Relaxed structures: Te

Films of Te with (0001) faces were cut to different thicknesses. Each has the bulk's composition, and bare surfaces. The in-plane lattice was held at the bulk's, and all atoms relaxed.

The (0001) surface of Te (P3121), 11.9 Å film, relaxed in r2SCAN (GPAW):
6
Lattice="4.5766 0 0 -2.2883 3.9634 0 0 0 22.958" pbc="T T F"
Te 3.717 1.378 6.875
Te 1.355 2.739 8.524
Te 1.407 0.069 10.171
Te -0.644 1.253 12.787
Te 1.695 2.543 14.434
Te -0.665 3.908 16.083
